Orthorhombic Cu2Ta3NbSb6 from first principles

Cu2Ta3NbSb6 was derived from CuNb2Sb3 (P-4m2) by replacing 75% of the Nb by Ta in an ordered pattern.

r2SCAN: meta-GGA DFT (VASP), gave the structure
PBEsol: plane-wave DFT (GPAW), relaxed for itself
PET-OMAD-S: machine-learned potential, relaxed for itself
mBEEF: meta-GGA DFT (VASP), relaxed for itself

Computing times, on virtual CPUs of a shared Intel Xeon server
Method | k-points | One run
r2SCAN (VASP) | 6×6×6 | not given
PBEsol (GPAW) | 6×6×6 | 4.1 min on 8 CPUs
mBEEF (VASP) | 6×6×6 | not given
PET-OMAD-S | n/a | under 1 s on 1 CPU
PBEsol+DMFT (w2dynamics) | 6×6×6 | not given
One run is the wall time to compute the 12-atom cell from scratch, at fixed geometry with those k-points, plus any analysis of its bands, orbitals and charges, which differs between methods. DMFT's k-points and times are for primitive cells, which can have fewer atoms, and one run covers its bands and all the iterations of its loop.

mBEEF is a meta-GGA that was fitted to molecules, solids and adsorption together. The density of states is a broadened average over interpolated bands, and can be 20% or more from the value at the Fermi level itself.

Property | r2SCAN | PBEsol | PET-OMAD-S | mBEEF
Formation energy (eV/atom) | −0.103 | −0.145 | −0.146 | −0.136
Volume per atom (Å³) | 19.75 | 19.24 | 19.24 | 19.04
Bulk modulus (GPa) | n/a | n/a | 134 | n/a
Density of states within 0.4 eV of E_F (states/eV per atom) | 0.51 | 0.53 | n/a | 0.51

It has no band gap in r2SCAN. Dynamical mean-field theory (PBEsol+DMFT in w2dynamics; U = 3 eV and J = 0.48 eV on Nb d; a static U of 2 eV on Sb p) describes the paramagnet at 600 K. Such results depend on U and J, and some true Mott insulators stay metals. The paramagnet is a Fermi liquid. It has a mass enhancement of 1.0 and no large unscreened d moment.

At 0 K, PET-OMAD-S finds no imaginary vibration in a supercell of 48 atoms.

{"space_group": "Fmm2 (No. 42)", "abc_angstrom": [7.514, 7.535, 16.74], "angles": [90, 90, 90], "sites": [["Cu", "8c", 0, 0.2496, 0.2504], ["Ta", "8b", 0.25, 0.25, 0.3792], ["Nb", "4a", 0, 0, 0.6203], ["Ta", "4a", 0, 0, 0.1207], ["Sb", "8d", 0.2504, 0, 0.2499], ["Sb", "8b", 0.25, 0.25, 0.0583], ["Sb", "4a", 0, 0, 0.4416], ["Sb", "4a", 0, 0, 0.9418]]}